Relaxed structures: Ca3Cu7MgZn

In Ca3Cu7MgZn, a fraction x of the Mg atoms was replaced by Ag. Every composition used one cell of 24 atoms with 2 of these sites, and the atoms and the lattice relaxed.

Ca3Cu7MgZn (R-3m), relaxed in r2SCAN:
{"group": "R-3m", "cell": {"a": 5.291, "c": 50.217}, "sites": [["Ca", "3a", 0, 0, 0], ["Ca", "3b", 0, 0, 0.5], ["Ca", "6c", 0, 0, 0.0713], ["Ca", "6c", 0, 0, 0.4302], ["Cu", "6c", 0, 0, 0.2479], ["Cu", "18h", 0.0039, 0.5019, 0.4598], ["Cu", "18h", 0.0078, 0.5039, 0.9564], ["Mg", "6c", 0, 0, 0.3345], ["Zn", "6c", 0, 0, 0.1658]]}

Ca3Cu7MgZn (R-3m), relaxed in PBEsol:
{"group": "R-3m", "cell": {"a": 5.241, "c": 50.006}, "sites": [["Ca", "3a", 0, 0, 0], ["Ca", "3b", 0, 0, 0.5], ["Ca", "6c", 0, 0, 0.0696], ["Ca", "6c", 0, 0, 0.4286], ["Cu", "6c", 0, 0, 0.252], ["Cu", "18h", 0.0028, 0.5014, 0.9597], ["Cu", "18h", 0.0053, 0.5026, 0.4563], ["Mg", "6c", 0, 0, 0.1658], ["Zn", "6c", 0, 0, 0.334]]}

Ca6Cu14MgZn2Ag (R3m), relaxed in PBEsol:
{"group": "R3m", "cell": {"a": 5.193, "c": 50.386}, "sites": [["Ag", "3a", 0, 0, 0.1661], ["Ca", "3a", 0, 0, 0.0001], ["Ca", "3a", 0, 0, 0.0696], ["Ca", "3a", 0, 0, 0.4288], ["Ca", "3a", 0, 0, 0.5007], ["Ca", "3a", 0, 0, 0.5719], ["Ca", "3a", 0, 0, 0.9306], ["Cu", "3a", 0, 0, 0.2523], ["Cu", "3a", 0, 0, 0.7488], ["Cu", "9b", 0.0026, 0.5013, 0.9602], ["Cu", "9b", 0.0027, 0.5014, 0.4566], ["Cu", "9b", 0.1682, 0.3363, 0.3741], ["Cu", "9b", 0.1692, 0.3384, 0.8773], ["Mg", "3a", 0, 0, 0.8344], ["Zn", "3a", 0, 0, 0.3346], ["Zn", "3a", 0, 0, 0.6665]]}

Ca3Cu7ZnAg (R-3m), relaxed in PBEsol:
{"group": "R-3m", "cell": {"a": 5.167, "c": 50.505}, "sites": [["Ag", "6c", 0, 0, 0.166], ["Ca", "3a", 0, 0, 0], ["Ca", "3b", 0, 0, 0.5], ["Ca", "6c", 0, 0, 0.0695], ["Ca", "6c", 0, 0, 0.4283], ["Cu", "6c", 0, 0, 0.2514], ["Cu", "18h", 0.0027, 0.5013, 0.4564], ["Cu", "18h", 0.0032, 0.5016, 0.9597], ["Zn", "6c", 0, 0, 0.3341]]}
